Relaxed structures: ZrNbAlC

In ZrNbAlC, one Al atom in 8 was replaced by Ga, Ge or In. All runs used one cell of 32 atoms, in which the atoms and the lattice relaxed.

ZrNbAlC (P63mc), relaxed in PBEsol:
{"group": "P6_3mc", "cell": {"a": 3.169, "c": 14.262}, "sites": [["Al", "2b", "1/3", "2/3", 0.6666], ["C", "2a", 0, 0, 0.4062], ["Nb", "2b", "1/3", "2/3", 0.3228], ["Zr", "2b", "1/3", "2/3", 0.9994]]}

ZrNbAlC (P63mc), relaxed in r2SCAN+SOC:
{"group": "P6_3mc", "cell": {"a": 3.193, "c": 14.332}, "sites": [["Al", "2b", "1/3", "2/3", 0.8332], ["C", "2a", 0, 0, 0.094], ["Nb", "2b", "1/3", "2/3", 0.1775], ["Zr", "2b", "1/3", "2/3", 0.5003]]}

Ga substituting for Al in ZrNbAlC (P63mc), 1 in 8, relaxed in r2SCAN:
{"group": "P3m1", "cell": {"a": 6.39, "c": 14.288}, "sites": [["Al", "1c", "2/3", "1/3", 0.1668], ["Al", "3d", 0.1668, 0.3335, 0.1668], ["Al", "3d", 0.5005, 0.0011, 0.6668], ["C", "1b", "1/3", "2/3", 0.4068], ["C", "1b", "1/3", "2/3", 0.905], ["C", "3d", 0.333, 0.1665, 0.4067], ["C", "3d", 0.3332, 0.1666, 0.9054], ["Ga", "1a", 0, 0, 0.6656], ["Nb", "1a", 0, 0, 0.323], ["Nb", "1c", "2/3", "1/3", 0.8221], ["Nb", "3d", 0.0003, 0.5001, 0.3229], ["Nb", "3d", 0.1664, 0.3329, 0.8216], ["Zr", "1a", 0, 0, 0.9994], ["Zr", "1c", "2/3", "1/3", 0.4998], ["Zr", "3d", 0.0003, 0.5001, 0.9993], ["Zr", "3d", 0.1667, 0.3333, 0.5007]]}

Ga substituting for Al in ZrNbAlC (P63mc), 1 in 8, relaxed in PBEsol:
{"group": "P3m1", "cell": {"a": 6.341, "c": 14.219}, "sites": [["Al", "1c", "2/3", "1/3", 0.1666], ["Al", "3d", 0.1669, 0.3338, 0.1666], ["Al", "3d", 0.5008, 0.0015, 0.6665], ["C", "1b", "1/3", "2/3", 0.407], ["C", "1b", "1/3", "2/3", 0.9052], ["C", "3d", 0.333, 0.1665, 0.4068], ["C", "3d", 0.3331, 0.1666, 0.9056], ["Ga", "1a", 0, 0, 0.6656], ["Nb", "1a", 0, 0, 0.3232], ["Nb", "1c", "2/3", "1/3", 0.8224], ["Nb", "3d", 0.0003, 0.5001, 0.3232], ["Nb", "3d", 0.1664, 0.3327, 0.8218], ["Zr", "1a", 0, 0, 0.9991], ["Zr", "1c", "2/3", "1/3", 0.4996], ["Zr", "3d", 0.0003, 0.5001, 0.999], ["Zr", "3d", 0.1666, 0.3332, 0.5005]]}

Ga substituting for Al in ZrNbAlC (P63mc), 1 in 8, relaxed in r2SCAN+SOC:
{"group": "P3m1", "cell": {"a": 6.39, "c": 14.287}, "sites": [["Al", "1c", "2/3", "1/3", 0.1668], ["Al", "3d", 0.1668, 0.3337, 0.1668], ["Al", "3d", 0.5005, 0.001, 0.6668], ["C", "1b", "1/3", "2/3", 0.4068], ["C", "1b", "1/3", "2/3", 0.905], ["C", "3d", 0.333, 0.1665, 0.4067], ["C", "3d", 0.3331, 0.1666, 0.9054], ["Ga", "1a", 0, 0, 0.6656], ["Nb", "1a", 0, 0, 0.323], ["Nb", "1c", "2/3", "1/3", 0.8221], ["Nb", "3d", 0.0003, 0.5001, 0.3229], ["Nb", "3d", 0.1664, 0.3328, 0.8216], ["Zr", "1a", 0, 0, 0.9994], ["Zr", "1c", "2/3", "1/3", 0.4999], ["Zr", "3d", 0.0003, 0.5001, 0.9993], ["Zr", "3d", 0.1667, 0.3333, 0.5007]]}

Ge substituting for Al in ZrNbAlC (P63mc), 1 in 8, relaxed in r2SCAN:
{"group": "P3m1", "cell": {"a": 6.389, "c": 14.234}, "sites": [["Al", "1c", "2/3", "1/3", 0.1667], ["Al", "3d", 0.1674, 0.3347, 0.1668], ["Al", "3d", 0.5039, 0.0079, 0.6665], ["C", "1b", "1/3", "2/3", 0.4076], ["C", "1b", "1/3", "2/3", 0.9039], ["C", "3d", 0.3322, 0.1661, 0.407], ["C", "3d", 0.3322, 0.1661, 0.9052], ["Ge", "1a", 0, 0, 0.6661], ["Nb", "1a", 0, 0, 0.3231], ["Nb", "1c", "2/3", "1/3", 0.8219], ["Nb", "3d", 0.0008, 0.5004, 0.3233], ["Nb", "3d", 0.166, 0.3319, 0.8199], ["Zr", "1a", 0, 0, 0.9995], ["Zr", "1c", "2/3", "1/3", 0.5], ["Zr", "3d", 0.0009, 0.5004, 0.9991], ["Zr", "3d", 0.1666, 0.3331, 0.5024]]}

Ge substituting for Al in ZrNbAlC (P63mc), 1 in 8, relaxed in PBEsol:
{"group": "P3m1", "cell": {"a": 6.34, "c": 14.169}, "sites": [["Al", "1c", "2/3", "1/3", 0.1665], ["Al", "3d", 0.1677, 0.3354, 0.1666], ["Al", "3d", 0.5036, 0.0071, 0.6663], ["C", "1b", "1/3", "2/3", 0.4077], ["C", "1b", "1/3", "2/3", 0.9042], ["C", "3d", 0.3323, 0.1661, 0.4072], ["C", "3d", 0.3323, 0.1661, 0.9054], ["Ge", "1a", 0, 0, 0.6661], ["Nb", "1a", 0, 0, 0.3233], ["Nb", "1c", "2/3", "1/3", 0.8222], ["Nb", "3d", 0.0007, 0.5004, 0.3236], ["Nb", "3d", 0.1659, 0.3318, 0.8203], ["Zr", "1a", 0, 0, 0.9992], ["Zr", "1c", "2/3", "1/3", 0.4998], ["Zr", "3d", 0.0008, 0.5004, 0.9986], ["Zr", "3d", 0.1665, 0.333, 0.502]]}

Ge substituting for Al in ZrNbAlC (P63mc), 1 in 8, relaxed in r2SCAN+SOC:
{"group": "P3m1", "cell": {"a": 6.389, "c": 14.233}, "sites": [["Al", "1c", "2/3", "1/3", 0.1667], ["Al", "3d", 0.1678, 0.3356, 0.1668], ["Al", "3d", 0.504, 0.008, 0.6665], ["C", "1b", "1/3", "2/3", 0.4076], ["C", "1b", "1/3", "2/3", 0.9039], ["C", "3d", 0.3321, 0.1661, 0.407], ["C", "3d", 0.3322, 0.1661, 0.9052], ["Ge", "1a", 0, 0, 0.6661], ["Nb", "1a", 0, 0, 0.323], ["Nb", "1c", "2/3", "1/3", 0.822], ["Nb", "3d", 0.0008, 0.5004, 0.3233], ["Nb", "3d", 0.166, 0.3319, 0.8199], ["Zr", "1a", 0, 0, 0.9996], ["Zr", "1c", "2/3", "1/3", 0.5], ["Zr", "3d", 0.0008, 0.5004, 0.999], ["Zr", "3d", 0.1665, 0.3331, 0.5024]]}

In substituting for Al in ZrNbAlC (P63mc), 1 in 8, relaxed in r2SCAN:
{"group": "P3m1", "cell": {"a": 6.397, "c": 14.409}, "sites": [["Al", "1c", "2/3", "1/3", 0.1667], ["Al", "3d", 0.0043, 0.5021, 0.6673], ["Al", "3d", 0.1662, 0.3324, 0.1667], ["C", "1b", "1/3", "2/3", 0.4038], ["C", "1b", "1/3", "2/3", 0.908], ["C", "3d", 0.3338, 0.1669, 0.4048], ["C", "3d", 0.3339, 0.1669, 0.9073], ["In", "1a", 0, 0, 0.6648], ["Nb", "1a", 0, 0, 0.3218], ["Nb", "1c", "2/3", "1/3", 0.8235], ["Nb", "3d", 0.1677, 0.3354, 0.8253], ["Nb", "3d", 0.5003, 0.0006, 0.3214], ["Zr", "1a", 0, 0, 0.0004], ["Zr", "1c", "2/3", "1/3", 0.4988], ["Zr", "3d", 0.1678, 0.3357, 0.4969], ["Zr", "3d", 0.5002, 0.0005, 0.0008]]}

In substituting for Al in ZrNbAlC (P63mc), 1 in 8, relaxed in PBEsol:
{"group": "P3m1", "cell": {"a": 6.348, "c": 14.333}, "sites": [["Al", "1c", "2/3", "1/3", 0.1665], ["Al", "3d", 0.0028, 0.5014, 0.667], ["Al", "3d", 0.1663, 0.3326, 0.1665], ["C", "1b", "1/3", "2/3", 0.4041], ["C", "1b", "1/3", "2/3", 0.9081], ["C", "3d", 0.3338, 0.1669, 0.405], ["C", "3d", 0.3338, 0.1669, 0.9075], ["In", "1a", 0, 0, 0.6647], ["Nb", "1a", 0, 0, 0.3221], ["Nb", "1c", "2/3", "1/3", 0.8238], ["Nb", "3d", 0.1676, 0.3352, 0.8254], ["Nb", "3d", 0.5003, 0.0006, 0.3218], ["Zr", "1a", 0, 0, 0.0001], ["Zr", "1c", "2/3", "1/3", 0.4984], ["Zr", "3d", 0.1677, 0.3355, 0.4968], ["Zr", "3d", 0.5002, 0.0004, 0.0005]]}

In substituting for Al in ZrNbAlC (P63mc), 1 in 8, relaxed in r2SCAN+SOC:
{"group": "P3m1", "cell": {"a": 6.397, "c": 14.408}, "sites": [["Al", "1c", "2/3", "1/3", 0.1667], ["Al", "3d", 0.0044, 0.5022, 0.6672], ["Al", "3d", 0.1662, 0.3323, 0.1667], ["C", "1b", "1/3", "2/3", 0.4038], ["C", "1b", "1/3", "2/3", 0.908], ["C", "3d", 0.3339, 0.1669, 0.4049], ["C", "3d", 0.3339, 0.167, 0.9073], ["In", "1a", 0, 0, 0.6648], ["Nb", "1a", 0, 0, 0.3218], ["Nb", "1c", "2/3", "1/3", 0.8235], ["Nb", "3d", 0.1677, 0.3354, 0.8253], ["Nb", "3d", 0.5003, 0.0006, 0.3214], ["Zr", "1a", 0, 0, 0.0004], ["Zr", "1c", "2/3", "1/3", 0.4988], ["Zr", "3d", 0.1678, 0.3356, 0.4969], ["Zr", "3d", 0.5002, 0.0004, 0.0008]]}
